Relaxed structures: AgCuCdSiTe4

Biaxial strain was applied to AgCuCdSiTe4 in the (110) plane. Positive strain is tensile. The atoms and the rest of the lattice relaxed, so that the only stress is the imposed one.

AgCuCdSiTe4 (I-4), relaxed in r2SCAN+SOC (our DFT code):
{"group": "I-4", "cell": {"a": 6.264, "c": 12.113}, "sites": [["Ag", "2a", 0, 0, 0], ["Cd", "2d", 0, 0.5, 0.75], ["Cu", "2b", 0, 0, 0.5], ["Si", "2c", 0, 0.5, 0.25], ["Te", "8g", 0.2148, 0.2584, 0.3783]]}

AgCuCdSiTe4 (I-4), relaxed in mBEEF (VASP):
{"group": "I-4", "cell": {"a": 6.251, "c": 12.079}, "sites": [["Ag", "2a", 0, 0, 0], ["Cd", "2d", 0, 0.5, 0.75], ["Cu", "2b", 0, 0, 0.5], ["Si", "2c", 0, 0.5, 0.25], ["Te", "8g", 0.2139, 0.7396, 0.3789]]}

AgCuCdSiTe4 (I-4), relaxed in CAM-B3LYP+SOC (our DFT code):
{"group": "I-4", "cell": {"a": 6.267, "c": 12.359}, "sites": [["Ag", "2a", 0, 0, 0], ["Cd", "2d", 0, 0.5, 0.75], ["Cu", "2b", 0, 0, 0.5], ["Si", "2c", 0, 0.5, 0.25], ["Te", "8g", 0.2155, 0.7394, 0.3747]]}

AgCuCdSiTe4 (I-4), -1% biaxial strain in the (110) plane, relaxed in HSE06 (our DFT code):
{"group": "C2", "cell": {"a": 8.763, "b": 12.084, "c": 6.253, "beta": 134.46}, "sites": [["Ag", "2a", 0, 0.0022, 0], ["Cd", "2b", 0, 0.2508, 0.5], ["Cu", "2a", 0, 0.5008, 0], ["Si", "2b", 0, 0.7502, 0.5], ["Te", "4c", 0.215, 0.6221, 0.4747], ["Te", "4c", 0.2387, 0.8759, 0.9532]]}

AgCuCdSiTe4 (I-4), -1% biaxial strain in the (110) plane, relaxed in PBEsol (our DFT code):
{"group": "C2", "cell": {"a": 8.686, "b": 11.856, "c": 6.201, "beta": 134.44}, "sites": [["Ag", "2a", 0, 0.0023, 0], ["Cd", "2b", 0, 0.2509, 0.5], ["Cu", "2a", 0, 0.5009, 0], ["Si", "2b", 0, 0.7503, 0.5], ["Te", "4c", 0.2172, 0.6188, 0.4739], ["Te", "4c", 0.2419, 0.879, 0.959]]}

AgCuCdSiTe4 (I-4), -1% biaxial strain in the (110) plane, relaxed in r2SCAN (our DFT code):
{"group": "C2", "cell": {"a": 8.77, "b": 11.983, "c": 6.26, "beta": 134.45}, "sites": [["Ag", "2a", 0, 0.0026, 0], ["Cd", "2b", 0, 0.2509, 0.5], ["Cu", "2a", 0, 0.5006, 0], ["Si", "2b", 0, 0.7502, 0.5], ["Te", "4c", 0.2147, 0.6203, 0.4722], ["Te", "4c", 0.2405, 0.8775, 0.9552]]}

AgCuCdSiTe4 (I-4), -1% biaxial strain in the (110) plane, relaxed in r2SCAN+SOC (our DFT code):
{"group": "C2", "cell": {"a": 8.771, "b": 11.993, "c": 6.26, "beta": 134.45}, "sites": [["Ag", "2a", 0, 0.0026, 0], ["Cd", "2b", 0, 0.251, 0.5], ["Cu", "2a", 0, 0.5006, 0], ["Si", "2b", 0, 0.7502, 0.5], ["Te", "4c", 0.215, 0.6203, 0.4723], ["Te", "4c", 0.2407, 0.8775, 0.9556]]}

AgCuCdSiTe4 (I-4), -1% biaxial strain in the (110) plane, relaxed in mBEEF (VASP):
{"group": "C2", "cell": {"a": 8.754, "b": 11.95, "c": 6.244, "beta": 134.5}, "sites": [["Ag", "2a", 0, 0.9999, 0], ["Cd", "2b", 0, 0.2497, 0.5], ["Cu", "2a", 0, 0.4971, 0], ["Si", "2b", 0, 0.7496, 0.5], ["Te", "4c", 0.2132, 0.6216, 0.9533], ["Te", "4c", 0.2395, 0.8802, 0.5244]]}

AgCuCdSiTe4 (I-4), -1% biaxial strain in the (110) plane, relaxed in CAM-B3LYP+SOC (our DFT code):
{"group": "C2", "cell": {"a": 8.776, "b": 12.231, "c": 6.259, "beta": 134.49}, "sites": [["Ag", "2a", 0, 0.0019, 0], ["Cd", "2b", 0, 0.2506, 0.5], ["Cu", "2a", 0, 0.5008, 0], ["Si", "2b", 0, 0.7502, 0.5], ["Te", "4c", 0.2158, 0.624, 0.4755], ["Te", "4c", 0.2389, 0.8743, 0.9542]]}

AgCuCdSiTe4 (I-4), +1% biaxial strain in the (110) plane, relaxed in HSE06 (our DFT code):
{"group": "C2", "cell": {"a": 8.783, "b": 12.328, "c": 6.265, "beta": 134.48}, "sites": [["Ag", "2a", 0, 0.998, 0], ["Cd", "2b", 0, 0.7493, 0.5], ["Cu", "2a", 0, 0.4993, 0], ["Si", "2b", 0, 0.2498, 0.5], ["Te", "4c", 0.2148, 0.3771, 0.4749], ["Te", "4c", 0.2383, 0.1247, 0.9525]]}

AgCuCdSiTe4 (I-4), +1% biaxial strain in the (110) plane, relaxed in PBEsol (our DFT code):
{"group": "C2", "cell": {"a": 8.697, "b": 12.096, "c": 6.207, "beta": 134.45}, "sites": [["Ag", "2a", 0, 0.9978, 0], ["Cd", "2b", 0, 0.7492, 0.5], ["Cu", "2a", 0, 0.4992, 0], ["Si", "2b", 0, 0.2497, 0.5], ["Te", "4c", 0.217, 0.3807, 0.4739], ["Te", "4c", 0.2416, 0.1214, 0.9585]]}

AgCuCdSiTe4 (I-4), +1% biaxial strain in the (110) plane, relaxed in r2SCAN (our DFT code):
{"group": "C2", "cell": {"a": 8.784, "b": 12.225, "c": 6.268, "beta": 134.46}, "sites": [["Ag", "2a", 0, 0.9976, 0], ["Cd", "2b", 0, 0.7492, 0.5], ["Cu", "2a", 0, 0.4995, 0], ["Si", "2b", 0, 0.2498, 0.5], ["Te", "4c", 0.2145, 0.379, 0.4722], ["Te", "4c", 0.2402, 0.123, 0.9546]]}

AgCuCdSiTe4 (I-4), +1% biaxial strain in the (110) plane, relaxed in r2SCAN+SOC (our DFT code):
{"group": "C2", "cell": {"a": 8.784, "b": 12.235, "c": 6.268, "beta": 134.46}, "sites": [["Ag", "2a", 0, 0.9976, 0], ["Cd", "2b", 0, 0.7491, 0.5], ["Cu", "2a", 0, 0.4995, 0], ["Si", "2b", 0, 0.2499, 0.5], ["Te", "4c", 0.2147, 0.379, 0.4722], ["Te", "4c", 0.2405, 0.123, 0.9551]]}

AgCuCdSiTe4 (I-4), +1% biaxial strain in the (110) plane, relaxed in mBEEF (VASP):
{"group": "C2", "cell": {"a": 8.777, "b": 12.191, "c": 6.261, "beta": 134.5}, "sites": [["Ag", "2a", 0, 0.0021, 0], ["Cd", "2b", 0, 0.7505, 0.5], ["Cu", "2a", 0, 0.5004, 0], ["Si", "2b", 0, 0.2503, 0.5], ["Te", "4c", 0.2136, 0.3777, 0.9522], ["Te", "4c", 0.2401, 0.1206, 0.5264]]}

AgCuCdSiTe4 (I-4), +1% biaxial strain in the (110) plane, relaxed in CAM-B3LYP+SOC (our DFT code):
{"group": "C2", "cell": {"a": 8.803, "b": 12.478, "c": 6.277, "beta": 134.51}, "sites": [["Ag", "2a", 0, 0.9983, 0], ["Cd", "2b", 0, 0.7495, 0.5], ["Cu", "2a", 0, 0.4993, 0], ["Si", "2b", 0, 0.2498, 0.5], ["Te", "4c", 0.2157, 0.3751, 0.4758], ["Te", "4c", 0.2384, 0.1265, 0.9535]]}

AgCuCdSiTe4 (I-4), +2% biaxial strain in the (110) plane, relaxed in HSE06 (our DFT code):
{"group": "C2", "cell": {"a": 8.718, "b": 12.45, "c": 6.273, "beta": 133.97}, "sites": [["Ag", "2a", 0, 0.9961, 0], ["Cd", "2b", 0, 0.7488, 0.5], ["Cu", "2a", 0, 0.4987, 0], ["Si", "2b", 0, 0.2496, 0.5], ["Te", "4c", 0.2149, 0.3774, 0.4745], ["Te", "4c", 0.2372, 0.126, 0.951]]}

AgCuCdSiTe4 (I-4), +2% biaxial strain in the (110) plane, relaxed in PBEsol (our DFT code):
{"group": "C2", "cell": {"a": 8.623, "b": 12.215, "c": 6.212, "beta": 133.92}, "sites": [["Ag", "2a", 0, 0.9958, 0], ["Cd", "2b", 0, 0.7484, 0.5], ["Cu", "2a", 0, 0.4985, 0], ["Si", "2b", 0, 0.2495, 0.5], ["Te", "4c", 0.217, 0.3813, 0.4733], ["Te", "4c", 0.2407, 0.1225, 0.9573]]}

AgCuCdSiTe4 (I-4), +2% biaxial strain in the (110) plane, relaxed in r2SCAN (our DFT code):
{"group": "C2", "cell": {"a": 8.713, "b": 12.346, "c": 6.275, "beta": 133.94}, "sites": [["Ag", "2a", 0, 0.9953, 0], ["Cd", "2b", 0, 0.7484, 0.5], ["Cu", "2a", 0, 0.499, 0], ["Si", "2b", 0, 0.2497, 0.5], ["Te", "4c", 0.2145, 0.3795, 0.4714], ["Te", "4c", 0.239, 0.1242, 0.9531]]}

AgCuCdSiTe4 (I-4), +2% biaxial strain in the (110) plane, relaxed in LDA (VASP):
{"group": "C2", "cell": {"a": 8.54, "b": 12.136, "c": 6.154, "beta": 133.92}, "sites": [["Ag", "2a", 0, 0.9959, 0], ["Cd", "2b", 0, 0.7483, 0.5], ["Cu", "2a", 0, 0.4983, 0], ["Si", "2b", 0, 0.2495, 0.5], ["Te", "4c", 0.2188, 0.3821, 0.4741], ["Te", "4c", 0.2419, 0.1218, 0.9603]]}

AgCuCdSiTe4 (I-4), +2% biaxial strain in the (110) plane, relaxed in r2SCAN+SOC (our DFT code):
{"group": "C2", "cell": {"a": 8.713, "b": 12.356, "c": 6.275, "beta": 133.94}, "sites": [["Ag", "2a", 0, 0.9953, 0], ["Cd", "2b", 0, 0.7484, 0.5], ["Cu", "2a", 0, 0.4991, 0], ["Si", "2b", 0, 0.2497, 0.5], ["Te", "4c", 0.2147, 0.3796, 0.4714], ["Te", "4c", 0.2393, 0.1242, 0.9537]]}

AgCuCdSiTe4 (I-4), +2% biaxial strain in the (110) plane, relaxed in mBEEF (VASP):
{"group": "C2", "cell": {"a": 8.715, "b": 12.312, "c": 6.269, "beta": 134.0}, "sites": [["Ag", "2a", 0, 0.0035, 0], ["Cd", "2b", 0, 0.7509, 0.5], ["Cu", "2a", 0, 0.5012, 0], ["Si", "2b", 0, 0.2506, 0.5], ["Te", "4c", 0.2131, 0.3766, 0.9508], ["Te", "4c", 0.2404, 0.1204, 0.5267]]}

AgCuCdSiTe4 (I-4), +2% biaxial strain in the (110) plane, relaxed in CAM-B3LYP+SOC (our DFT code):
{"group": "C2", "cell": {"a": 8.746, "b": 12.602, "c": 6.288, "beta": 134.03}, "sites": [["Ag", "2a", 0, 0.9967, 0], ["Cd", "2b", 0, 0.7491, 0.5], ["Cu", "2a", 0, 0.4988, 0], ["Si", "2b", 0, 0.2495, 0.5], ["Te", "4c", 0.2159, 0.3753, 0.4757], ["Te", "4c", 0.2374, 0.1276, 0.9522]]}

AgCuCdSiTe4 (I-4), +2% biaxial strain in the (110) plane, other dimensions held, relaxed in HSE06 (our DFT code):
{"group": "C2", "cell": {"a": 8.852, "b": 12.45, "c": 6.322, "beta": 134.43}, "sites": [["Ag", "2a", 0, 0.0022, 0], ["Cd", "2b", 0, 0.7505, 0.5], ["Cu", "2a", 0, 0.5007, 0], ["Si", "2b", 0, 0.2503, 0.5], ["Te", "4c", 0.2137, 0.3747, 0.9512], ["Te", "4c", 0.2392, 0.1235, 0.525]]}

AgCuCdSiTe4 (I-4), +2% biaxial strain in the (110) plane, other dimensions held, relaxed in PBEsol (our DFT code):
{"group": "C2", "cell": {"a": 8.774, "b": 12.215, "c": 6.267, "beta": 134.43}, "sites": [["Ag", "2a", 0, 0.0019, 0], ["Cd", "2b", 0, 0.7506, 0.5], ["Cu", "2a", 0, 0.501, 0], ["Si", "2b", 0, 0.2504, 0.5], ["Te", "4c", 0.2162, 0.3785, 0.9574], ["Te", "4c", 0.2424, 0.1195, 0.5259]]}

AgCuCdSiTe4 (I-4), +2% biaxial strain in the (110) plane, other dimensions held, relaxed in r2SCAN (our DFT code):
{"group": "C2", "cell": {"a": 8.859, "b": 12.346, "c": 6.327, "beta": 134.43}, "sites": [["Ag", "2a", 0, 0.9977, 0], ["Cd", "2b", 0, 0.7493, 0.5], ["Cu", "2a", 0, 0.4994, 0], ["Si", "2b", 0, 0.2497, 0.5], ["Te", "4c", 0.2139, 0.3786, 0.4722], ["Te", "4c", 0.2397, 0.1233, 0.9534]]}

AgCuCdSiTe4 (I-4), +2% biaxial strain in the (110) plane, other dimensions held, relaxed in r2SCAN+SOC (our DFT code):
{"group": "C2", "cell": {"a": 8.859, "b": 12.356, "c": 6.328, "beta": 134.43}, "sites": [["Ag", "2a", 0, 0.9976, 0], ["Cd", "2b", 0, 0.7493, 0.5], ["Cu", "2a", 0, 0.4995, 0], ["Si", "2b", 0, 0.2497, 0.5], ["Te", "4c", 0.2141, 0.3787, 0.4722], ["Te", "4c", 0.24, 0.1233, 0.9539]]}

AgCuCdSiTe4 (I-4), +2% biaxial strain in the (110) plane, other dimensions held, relaxed in CAM-B3LYP+SOC (our DFT code):
{"group": "C2", "cell": {"a": 8.864, "b": 12.602, "c": 6.331, "beta": 134.43}, "sites": [["Ag", "2a", 0, 0.0018, 0], ["Cd", "2b", 0, 0.7503, 0.5], ["Cu", "2a", 0, 0.5008, 0], ["Si", "2b", 0, 0.2504, 0.5], ["Te", "4c", 0.2146, 0.3729, 0.9524], ["Te", "4c", 0.2391, 0.1255, 0.5238]]}
